Orthorhombic Y2Ni8GaAl from first principles

The starting structure is that of LaNi4Al (Cmmm), with La replaced by Y and half of the Al replaced by Ga in one ordered arrangement.

Structure relaxed by PBEsol in our DFT code. Relaxed separately: the machine-learned potential PET-OMat-S.

Computing times, on virtual CPUs of a shared Intel Xeon (Granite Rapids) server
Method | k-points | One run
PBEsol (our DFT code) | 7×7×4 | 1.9 min on 1 CPU
r2SCAN (VASP) | 7×7×4 | not given
PET-OMat-S | n/a | under 1 s on 1 CPU
One run is the wall time to compute the 12-atom cell from scratch, at fixed geometry with those k-points, plus any analysis of its bands, orbitals and charges, which differs between methods.

The density of states is a broadened average over interpolated bands, and can be 20% or more from the value at the Fermi level itself. The properties listed below are for a state with no moment on Ni. The k-mesh alone can make changes of about 3% in the density of states, so its trend here is hardly resolved.

The crystal is orthorhombic (Cmmm). Its primitive cell in extended XYZ format, in Å:
12
Lattice="0 -2.4655 -4.1763 0 -2.4655 4.1763 -7.931 0 0" pbc="T T T"
Al -3.965 0 0
Ni -1.987 -2.466 2.761
Ni -1.987 -2.466 -2.761
Ni -3.965 -1.233 2.088
Ni -3.965 -1.233 -2.088
Ni -5.944 -2.466 2.761
Ni -5.944 -2.466 -2.761
Ni 0 -1.233 2.088
Ni 0 -1.233 -2.088
Ga 0 0 0
Y -1.968 -2.466 0
Y -5.963 -2.466 0

Formation energy (eV/atom): PBEsol gives −0.514, PET-OMat-S gives −0.509
Volume per atom (Å³): PBEsol gives 13.61, PET-OMat-S gives 14.07
Bulk modulus (GPa): PBEsol gives 156, PET-OMat-S gives 140
Density of states within 0.4 eV of E_F (states/eV per atom): PBEsol gives 0.67
Shear modulus (GPa): PBEsol gives 73, PET-OMat-S gives 68
Highest phonon at Γ (cm⁻¹): PBEsol gives 413, PET-OMat-S gives 401

It has no band gap in PBEsol, and the states at the Fermi level are mainly Ni d.

At 0 K, PBEsol finds no imaginary vibration at the zone centre.